Relaxed structures: AgNiTe2

One point defect at a time was put into AgNiTe2: Te vacancy; Ni interstitial; O interstitial. The perfect cell has 28 atoms. Its lattice was held, and the atoms relaxed.

AgNiTe2 (R-3m), relaxed in PBEsol:
{"group": "R-3m", "cell": {"a": 3.732, "c": 20.606}, "sites": [["Ag", "3a", 0, 0, 0], ["Ni", "3b", 0, 0, 0.5], ["Te", "6c", 0, 0, 0.2358]]}

A neutral Te vacancy in AgNiTe2 (R-3m), 28-atom cell, relaxed in r2SCAN:
{"group": "R3", "cell": {"a": 10.094, "c": 20.666}, "sites": [["Ag", "3a", 0, 0, 0.1394], ["Ag", "9b", 0.0322, 0.1775, 0.8286], ["Ag", "9b", 0.1504, 0.7316, 0.1388], ["Ni", "3a", 0, 0, 0.6427], ["Ni", "9b", 0.0512, 0.2418, 0.3095], ["Ni", "9b", 0.1351, 0.7175, 0.6411], ["Te", "3a", 0, 0, 0.3772], ["Te", "9b", 0.0468, 0.2262, 0.0343], ["Te", "9b", 0.0487, 0.2406, 0.5726], ["Te", "9b", 0.1431, 0.7216, 0.9049], ["Te", "9b", 0.1516, 0.7203, 0.3813]]}

A neutral Te vacancy in AgNiTe2 (R-3m), 28-atom cell, relaxed in PBEsol:
{"group": "R3", "cell": {"a": 9.873, "c": 20.606}, "sites": [["Ag", "3a", 0, 0, 0.5674], ["Ag", "9b", 0.0331, 0.1789, 0.2573], ["Ag", "9b", 0.1492, 0.7326, 0.5677], ["Ni", "3a", 0, 0, 0.0711], ["Ni", "9b", 0.0559, 0.2431, 0.7385], ["Ni", "9b", 0.1363, 0.7157, 0.0685], ["Te", "3a", 0, 0, 0.807], ["Te", "9b", 0.0467, 0.2291, 0.4641], ["Te", "9b", 0.0486, 0.24, 0], ["Te", "9b", 0.1466, 0.7218, 0.3335], ["Te", "9b", 0.1475, 0.7144, 0.81]]}

A neutral Ni interstitial in AgNiTe2 (R-3m), 28-atom cell, relaxed in r2SCAN:
{"group": "R3", "cell": {"a": 10.094, "c": 20.666}, "sites": [["Ag", "3a", 0, 0, 0.43], ["Ag", "9b", 0.0574, 0.2435, 0.0947], ["Ag", "9b", 0.1108, 0.7173, 0.4278], ["Ni", "3a", 0, 0, 0.8012], ["Ni", "3a", 0, 0, 0.9259], ["Ni", "9b", 0.0492, 0.2385, 0.6], ["Ni", "9b", 0.1423, 0.7137, 0.9267], ["Te", "3a", 0, 0, 0.1909], ["Te", "3a", 0, 0, 0.6755], ["Te", "9b", 0.0433, 0.2346, 0.3297], ["Te", "9b", 0.0469, 0.2459, 0.856], ["Te", "9b", 0.1427, 0.7086, 0.6615], ["Te", "9b", 0.1485, 0.7133, 0.1993]]}

A neutral Ni interstitial in AgNiTe2 (R-3m), 28-atom cell, relaxed in PBEsol:
{"group": "R3", "cell": {"a": 9.873, "c": 20.606}, "sites": [["Ag", "3a", 0, 0, 0.7165], ["Ag", "9b", 0.0639, 0.2461, 0.3804], ["Ag", "9b", 0.1047, 0.7141, 0.7136], ["Ni", "3a", 0, 0, 0.0858], ["Ni", "3a", 0, 0, 0.2089], ["Ni", "9b", 0.048, 0.2376, 0.8865], ["Ni", "9b", 0.1436, 0.7154, 0.2124], ["Te", "3a", 0, 0, 0.4764], ["Te", "3a", 0, 0, 0.9608], ["Te", "9b", 0.0454, 0.2339, 0.6162], ["Te", "9b", 0.0461, 0.2496, 0.1411], ["Te", "9b", 0.1452, 0.7088, 0.947], ["Te", "9b", 0.1481, 0.7127, 0.4852]]}

A neutral O interstitial in AgNiTe2 (R-3m), 28-atom cell, relaxed in r2SCAN:
{"group": "R3", "cell": {"a": 10.094, "c": 20.666}, "sites": [["Ag", "3a", 0, 0, 0.4322], ["Ag", "9b", 0.0391, 0.2357, 0.098], ["Ag", "9b", 0.1407, 0.7182, 0.4343], ["Ni", "3a", 0, 0, 0.9328], ["Ni", "9b", 0.0503, 0.2445, 0.597], ["Ni", "9b", 0.1448, 0.7146, 0.9324], ["O", "3a", 0, 0, 0.7384], ["Te", "3a", 0, 0, 0.1959], ["Te", "3a", 0, 0, 0.6443], ["Te", "9b", 0.0506, 0.2392, 0.3341], ["Te", "9b", 0.0517, 0.24, 0.8662], ["Te", "9b", 0.1387, 0.7173, 0.1926], ["Te", "9b", 0.1406, 0.7133, 0.668]]}
